Relaxed structures: CdAs2

Films of CdAs2 were cut with (010), (100) or (110) faces. Each has the bulk's composition, and bare surfaces. The in-plane lattice was held at the bulk's, and all atoms relaxed.

The (010) surface of CdAs2 (Pna21), 8.5 Å film, relaxed in r2SCAN:
18
Lattice="5.5779 0 0 0 10.3634 0 0 0 20.7209" pbc="T T F"
As 4.007 10.088 6.728
As 1.865 5.649 7.253
Cd 0.199 7.836 7.447
As 1.97 10.035 7.826
Cd 5.501 1.493 8.257
As 3.577 6.754 8.701
As 0.742 4.059 8.754
As 4.678 5.21 10.175
Cd 2.608 8.724 10.187
As 4.678 0.028 10.546
Cd 2.608 3.543 10.534
As 3.577 1.572 12.02
As 0.742 9.241 11.967
Cd 5.501 6.674 12.464
As 1.97 4.853 12.895
Cd 0.199 2.654 13.274
As 1.865 0.467 13.468
As 4.007 4.906 13.993

The (010) surface of CdAs2 (Pna21), 8.5 Å film, relaxed in PBEsol:
18
Lattice="5.5382 0 0 0 10.2978 0 0 0 20.7209" pbc="T T F"
As 4.043 9.99 6.79
As 1.83 5.66 7.264
Cd 0.2 7.818 7.523
As 1.992 9.977 7.914
Cd 5.481 1.476 8.285
As 0.708 4.031 8.732
As 3.543 6.727 8.734
As 4.621 5.149 10.201
Cd 2.55 8.641 10.237
As 4.621 0 10.52
Cd 2.55 3.492 10.484
As 3.543 1.578 11.987
As 0.708 9.18 11.989
Cd 5.481 6.625 12.436
As 1.992 4.828 12.806
Cd 0.2 2.669 13.198
As 1.83 0.511 13.457
As 4.043 4.841 13.931

The (100) surface of CdAs2 (Pna21), 10.3 Å film, relaxed in r2SCAN:
12
Lattice="5.7031 0 0 0 5.5779 0 0 0 21.2607" pbc="T T F"
As 0.256 0.786 6.504
Cd 2.107 2.595 6.94
As 4.439 1.944 7.969
As 1.392 4.851 8.095
As 5.385 3.741 9.373
Cd 3.53 0.058 9.612
Cd 0.679 2.847 11.648
As 2.533 0.952 11.888
As 4.243 2.063 13.166
As 1.588 4.732 13.292
Cd 4.959 5.384 14.32
As 3.107 3.575 14.757

The (100) surface of CdAs2 (Pna21), 10.3 Å film, relaxed in PBEsol:
12
Lattice="5.6619 0 0 0 5.5382 0 0 0 21.2607" pbc="T T F"
As 0.258 0.774 6.507
Cd 2.084 2.57 6.974
As 4.402 1.923 7.983
As 1.398 4.821 8.112
As 5.338 3.723 9.391
Cd 3.505 0.065 9.623
Cd 0.674 2.834 11.637
As 2.507 0.954 11.87
As 4.229 2.052 13.149
As 1.571 4.692 13.277
Cd 4.915 5.339 14.287
As 3.089 3.543 14.754

The (110) surface of CdAs2 (Pna21), 9.9 Å film, relaxed in r2SCAN:
24
Lattice="11.829 0 0 0 5.5779 0 0 0 22.4947" pbc="T T F"
As 6.659 2.063 7.337
As 0.959 4.415 7.403
Cd 10.511 5.535 7.489
As 2.283 0.926 7.585
Cd 4.781 0.247 7.983
As 8.465 1.032 8.535
As 5.906 3.658 9.083
As 0.472 3.597 9.657
As 2.122 1.773 9.839
Cd 9.784 2.861 9.987
As 7.86 4.721 10.005
Cd 4.369 2.701 11.053
Cd 1.121 5.49 11.442
Cd 7.534 0.073 12.508
As 9.459 1.932 12.489
As 3.368 4.562 12.656
As 5.017 0.808 12.838
As 11.413 0.869 13.412
As 8.853 3.821 13.959
Cd 0.708 3.036 14.512
As 3.207 3.715 14.91
Cd 6.808 2.746 15.006
As 4.531 1.626 15.091
As 10.66 4.852 15.157

The (110) surface of CdAs2 (Pna21), 9.9 Å film, relaxed in PBEsol:
24
Lattice="11.7516 0 0 0 5.5382 0 0 0 22.4947" pbc="T T F"
As 6.606 2.058 7.342
As 0.962 4.348 7.431
Cd 10.436 5.448 7.546
As 2.242 0.932 7.594
Cd 4.735 0.282 8.006
As 8.413 1.039 8.557
As 5.847 3.653 9.083
As 0.471 3.573 9.699
As 2.111 1.735 9.869
Cd 9.72 2.856 9.98
As 7.807 4.692 10.033
Cd 4.346 2.674 11.026
Cd 1.107 5.443 11.468
Cd 7.485 0.087 12.515
As 9.398 1.923 12.461
As 3.343 4.505 12.626
As 4.983 0.804 12.796
As 11.358 0.884 13.412
As 8.793 3.808 13.937
Cd 0.719 3.051 14.489
Cd 6.77 2.678 14.948
As 3.211 3.701 14.9
As 4.492 1.579 15.064
As 10.6 4.828 15.153
